Relaxed structures: CuS

Biaxial strain was applied to CuS in the (0001) plane. Positive strain is tensile. The atoms and the rest of the lattice relaxed, so that the only stress is the imposed one.

CuS (P63mc), relaxed in r2SCAN+D3(BJ)-ATM:
{"group": "P6_3mc", "cell": {"a": 3.62, "c": 24.026}, "sites": [["Cu", "2a", 0, 0, 0.0005], ["Cu", "2b", "1/3", "2/3", 0.1252], ["Cu", "2b", "1/3", "2/3", 0.3763], ["Cu", "2b", "1/3", "2/3", 0.7503], ["S", "2a", 0, 0, 0.0931], ["S", "2b", "1/3", "2/3", 0.2176], ["S", "2b", "1/3", "2/3", 0.4689], ["S", "2b", "1/3", "2/3", 0.8433]]}

CuS (P63mc), relaxed in HSE06:
{"group": "P6_3mc", "cell": {"a": 3.624, "c": 24.559}, "sites": [["Cu", "2a", 0, 0, 0.001], ["Cu", "2b", "1/3", "2/3", 0.1258], ["Cu", "2b", "1/3", "2/3", 0.3767], ["Cu", "2b", "1/3", "2/3", 0.751], ["S", "2a", 0, 0, 0.0925], ["S", "2b", "1/3", "2/3", 0.217], ["S", "2b", "1/3", "2/3", 0.4684], ["S", "2b", "1/3", "2/3", 0.8428]]}

CuS (P63mc), -2.4% biaxial strain in the (0001) plane, relaxed in r2SCAN:
{"group": "P6_3mc", "cell": {"a": 3.548, "c": 24.738}, "sites": [["Cu", "2a", 0, 0, 0.0018], ["Cu", "2b", "1/3", "2/3", 0.1266], ["Cu", "2b", "1/3", "2/3", 0.3773], ["Cu", "2b", "1/3", "2/3", 0.7518], ["S", "2a", 0, 0, 0.0919], ["S", "2b", "1/3", "2/3", 0.2165], ["S", "2b", "1/3", "2/3", 0.4674], ["S", "2b", "1/3", "2/3", 0.8419]]}

CuS (P63mc), -2.4% biaxial strain in the (0001) plane, relaxed in PBEsol:
{"group": "P6_3mc", "cell": {"a": 3.518, "c": 24.611}, "sites": [["Cu", "2a", 0, 0, 0.002], ["Cu", "2b", "1/3", "2/3", 0.1268], ["Cu", "2b", "1/3", "2/3", 0.3775], ["Cu", "2b", "1/3", "2/3", 0.7519], ["S", "2a", 0, 0, 0.0917], ["S", "2b", "1/3", "2/3", 0.2164], ["S", "2b", "1/3", "2/3", 0.4672], ["S", "2b", "1/3", "2/3", 0.8418]]}

CuS (P63mc), -2.4% biaxial strain in the (0001) plane, relaxed in r2SCAN+D3(BJ)-ATM:
{"group": "P6_3mc", "cell": {"a": 3.533, "c": 24.669}, "sites": [["Cu", "2a", 0, 0, 0.0019], ["Cu", "2b", "1/3", "2/3", 0.1267], ["Cu", "2b", "1/3", "2/3", 0.3774], ["Cu", "2b", "1/3", "2/3", 0.7518], ["S", "2a", 0, 0, 0.0918], ["S", "2b", "1/3", "2/3", 0.2164], ["S", "2b", "1/3", "2/3", 0.4673], ["S", "2b", "1/3", "2/3", 0.8419]]}

CuS (P63mc), -2.4% biaxial strain in the (0001) plane, relaxed in HSE06:
{"group": "P6_3mc", "cell": {"a": 3.537, "c": 25.304}, "sites": [["Cu", "2a", 0, 0, 0.0025], ["Cu", "2b", "1/3", "2/3", 0.1274], ["Cu", "2b", "1/3", "2/3", 0.3779], ["Cu", "2b", "1/3", "2/3", 0.7526], ["S", "2a", 0, 0, 0.0911], ["S", "2b", "1/3", "2/3", 0.216], ["S", "2b", "1/3", "2/3", 0.4666], ["S", "2b", "1/3", "2/3", 0.8412]]}

CuS (P63mc), -1.2% biaxial strain in the (0001) plane, relaxed in r2SCAN:
{"group": "P6_3mc", "cell": {"a": 3.592, "c": 24.408}, "sites": [["Cu", "2a", 0, 0, 0.0011], ["Cu", "2b", "1/3", "2/3", 0.1259], ["Cu", "2b", "1/3", "2/3", 0.3768], ["Cu", "2b", "1/3", "2/3", 0.751], ["S", "2a", 0, 0, 0.0925], ["S", "2b", "1/3", "2/3", 0.2171], ["S", "2b", "1/3", "2/3", 0.4682], ["S", "2b", "1/3", "2/3", 0.8426]]}

CuS (P63mc), -1.2% biaxial strain in the (0001) plane, relaxed in PBEsol:
{"group": "P6_3mc", "cell": {"a": 3.561, "c": 24.253}, "sites": [["Cu", "2a", 0, 0, 0.0012], ["Cu", "2b", "1/3", "2/3", 0.126], ["Cu", "2b", "1/3", "2/3", 0.3769], ["Cu", "2b", "1/3", "2/3", 0.7511], ["S", "2a", 0, 0, 0.0924], ["S", "2b", "1/3", "2/3", 0.217], ["S", "2b", "1/3", "2/3", 0.4681], ["S", "2b", "1/3", "2/3", 0.8425]]}

CuS (P63mc), -1.2% biaxial strain in the (0001) plane, relaxed in r2SCAN+D3(BJ)-ATM:
{"group": "P6_3mc", "cell": {"a": 3.577, "c": 24.331}, "sites": [["Cu", "2a", 0, 0, 0.0012], ["Cu", "2b", "1/3", "2/3", 0.1259], ["Cu", "2b", "1/3", "2/3", 0.3768], ["Cu", "2b", "1/3", "2/3", 0.751], ["S", "2a", 0, 0, 0.0925], ["S", "2b", "1/3", "2/3", 0.217], ["S", "2b", "1/3", "2/3", 0.4681], ["S", "2b", "1/3", "2/3", 0.8426]]}

CuS (P63mc), -1.2% biaxial strain in the (0001) plane, relaxed in HSE06:
{"group": "P6_3mc", "cell": {"a": 3.581, "c": 24.93}, "sites": [["Cu", "2a", 0, 0, 0.0018], ["Cu", "2b", "1/3", "2/3", 0.1266], ["Cu", "2b", "1/3", "2/3", 0.3773], ["Cu", "2b", "1/3", "2/3", 0.7518], ["S", "2a", 0, 0, 0.0918], ["S", "2b", "1/3", "2/3", 0.2164], ["S", "2b", "1/3", "2/3", 0.4675], ["S", "2b", "1/3", "2/3", 0.842]]}

CuS (P63mc), +1.2% biaxial strain in the (0001) plane, relaxed in r2SCAN:
{"group": "P6_3mc", "cell": {"a": 3.679, "c": 23.812}, "sites": [["Cu", "2a", 0, 0, 0.4998], ["Cu", "2b", "1/3", "2/3", 0.1244], ["Cu", "2b", "1/3", "2/3", 0.3758], ["Cu", "2b", "1/3", "2/3", 0.7496], ["S", "2a", 0, 0, 0.0938], ["S", "2b", "1/3", "2/3", 0.2182], ["S", "2b", "1/3", "2/3", 0.4697], ["S", "2b", "1/3", "2/3", 0.844]]}

CuS (P63mc), +1.2% biaxial strain in the (0001) plane, relaxed in PBEsol:
{"group": "P6_3mc", "cell": {"a": 3.648, "c": 23.622}, "sites": [["Cu", "2a", 0, 0, 0.4998], ["Cu", "2b", "1/3", "2/3", 0.1244], ["Cu", "2b", "1/3", "2/3", 0.3758], ["Cu", "2b", "1/3", "2/3", 0.7496], ["S", "2a", 0, 0, 0.0938], ["S", "2b", "1/3", "2/3", 0.2182], ["S", "2b", "1/3", "2/3", 0.4698], ["S", "2b", "1/3", "2/3", 0.844]]}

CuS (P63mc), +1.2% biaxial strain in the (0001) plane, relaxed in r2SCAN+D3(BJ)-ATM:
{"group": "P6_3mc", "cell": {"a": 3.663, "c": 23.722}, "sites": [["Cu", "2a", 0, 0, 0.4998], ["Cu", "2b", "1/3", "2/3", 0.1244], ["Cu", "2b", "1/3", "2/3", 0.3758], ["Cu", "2b", "1/3", "2/3", 0.7496], ["S", "2a", 0, 0, 0.0938], ["S", "2b", "1/3", "2/3", 0.2181], ["S", "2b", "1/3", "2/3", 0.4698], ["S", "2b", "1/3", "2/3", 0.844]]}

CuS (P63mc), +1.2% biaxial strain in the (0001) plane, relaxed in HSE06:
{"group": "P6_3mc", "cell": {"a": 3.668, "c": 24.211}, "sites": [["Cu", "2a", 0, 0, 0.0003], ["Cu", "2b", "1/3", "2/3", 0.125], ["Cu", "2b", "1/3", "2/3", 0.3762], ["Cu", "2b", "1/3", "2/3", 0.7503], ["S", "2a", 0, 0, 0.0932], ["S", "2b", "1/3", "2/3", 0.2175], ["S", "2b", "1/3", "2/3", 0.4692], ["S", "2b", "1/3", "2/3", 0.8435]]}

CuS (P63mc), +2.4% biaxial strain in the (0001) plane, relaxed in r2SCAN:
{"group": "P6_3mc", "cell": {"a": 3.723, "c": 23.524}, "sites": [["Cu", "2a", 0, 0, 0.4991], ["Cu", "2b", "1/3", "2/3", 0.1237], ["Cu", "2b", "1/3", "2/3", 0.3753], ["Cu", "2b", "1/3", "2/3", 0.7489], ["S", "2a", 0, 0, 0.0944], ["S", "2b", "1/3", "2/3", 0.2187], ["S", "2b", "1/3", "2/3", 0.4705], ["S", "2b", "1/3", "2/3", 0.8447]]}

CuS (P63mc), +2.4% biaxial strain in the (0001) plane, relaxed in PBEsol:
{"group": "P6_3mc", "cell": {"a": 3.691, "c": 23.315}, "sites": [["Cu", "2a", 0, 0, 0.499], ["Cu", "2b", "1/3", "2/3", 0.1236], ["Cu", "2b", "1/3", "2/3", 0.3753], ["Cu", "2b", "1/3", "2/3", 0.7489], ["S", "2a", 0, 0, 0.0944], ["S", "2b", "1/3", "2/3", 0.2187], ["S", "2b", "1/3", "2/3", 0.4706], ["S", "2b", "1/3", "2/3", 0.8447]]}

CuS (P63mc), +2.4% biaxial strain in the (0001) plane, relaxed in r2SCAN+D3(BJ)-ATM:
{"group": "P6_3mc", "cell": {"a": 3.707, "c": 23.426}, "sites": [["Cu", "2a", 0, 0, 0.4991], ["Cu", "2b", "1/3", "2/3", 0.1236], ["Cu", "2b", "1/3", "2/3", 0.3753], ["Cu", "2b", "1/3", "2/3", 0.7489], ["S", "2a", 0, 0, 0.0944], ["S", "2b", "1/3", "2/3", 0.2187], ["S", "2b", "1/3", "2/3", 0.4706], ["S", "2b", "1/3", "2/3", 0.8447]]}

CuS (P63mc), +2.4% biaxial strain in the (0001) plane, relaxed in HSE06:
{"group": "P6_3mc", "cell": {"a": 3.711, "c": 23.701}, "sites": [["Cu", "2a", 0, 0, 0.4993], ["Cu", "2b", "1/3", "2/3", 0.1237], ["Cu", "2b", "1/3", "2/3", 0.3757], ["Cu", "2b", "1/3", "2/3", 0.7492], ["S", "2a", 0, 0, 0.0941], ["S", "2b", "1/3", "2/3", 0.2179], ["S", "2b", "1/3", "2/3", 0.4708], ["S", "2b", "1/3", "2/3", 0.8445]]}

CuS (P63mc), +2.4% biaxial strain in the (0001) plane, other dimensions held, relaxed in r2SCAN:
{"group": "P6_3mc", "cell": {"a": 3.723, "c": 24.108}, "sites": [["Cu", "2a", 0, 0, 0.4999], ["Cu", "2b", "1/3", "2/3", 0.1245], ["Cu", "2b", "1/3", "2/3", 0.3758], ["Cu", "2b", "1/3", "2/3", 0.7496], ["S", "2a", 0, 0, 0.0937], ["S", "2b", "1/3", "2/3", 0.2181], ["S", "2b", "1/3", "2/3", 0.4697], ["S", "2b", "1/3", "2/3", 0.8439]]}

CuS (P63mc), +2.4% biaxial strain in the (0001) plane, other dimensions held, relaxed in PBEsol:
{"group": "P6_3mc", "cell": {"a": 3.691, "c": 23.933}, "sites": [["Cu", "2a", 0, 0, 0.4998], ["Cu", "2b", "1/3", "2/3", 0.1245], ["Cu", "2b", "1/3", "2/3", 0.3758], ["Cu", "2b", "1/3", "2/3", 0.7496], ["S", "2a", 0, 0, 0.0937], ["S", "2b", "1/3", "2/3", 0.2181], ["S", "2b", "1/3", "2/3", 0.4696], ["S", "2b", "1/3", "2/3", 0.8439]]}

CuS (P63mc), +2.4% biaxial strain in the (0001) plane, other dimensions held, relaxed in r2SCAN+D3(BJ)-ATM:
{"group": "P6_3mc", "cell": {"a": 3.707, "c": 24.022}, "sites": [["Cu", "2a", 0, 0, 0.4999], ["Cu", "2b", "1/3", "2/3", 0.1245], ["Cu", "2b", "1/3", "2/3", 0.3758], ["Cu", "2b", "1/3", "2/3", 0.7496], ["S", "2a", 0, 0, 0.0937], ["S", "2b", "1/3", "2/3", 0.2181], ["S", "2b", "1/3", "2/3", 0.4697], ["S", "2b", "1/3", "2/3", 0.8439]]}

CuS (P63mc), +2.4% biaxial strain in the (0001) plane, other dimensions held, relaxed in HSE06:
{"group": "P6_3mc", "cell": {"a": 3.711, "c": 24.557}, "sites": [["Cu", "2a", 0, 0, 0.0004], ["Cu", "2b", "1/3", "2/3", 0.1251], ["Cu", "2b", "1/3", "2/3", 0.3762], ["Cu", "2b", "1/3", "2/3", 0.7503], ["S", "2a", 0, 0, 0.0931], ["S", "2b", "1/3", "2/3", 0.2174], ["S", "2b", "1/3", "2/3", 0.4692], ["S", "2b", "1/3", "2/3", 0.8434]]}
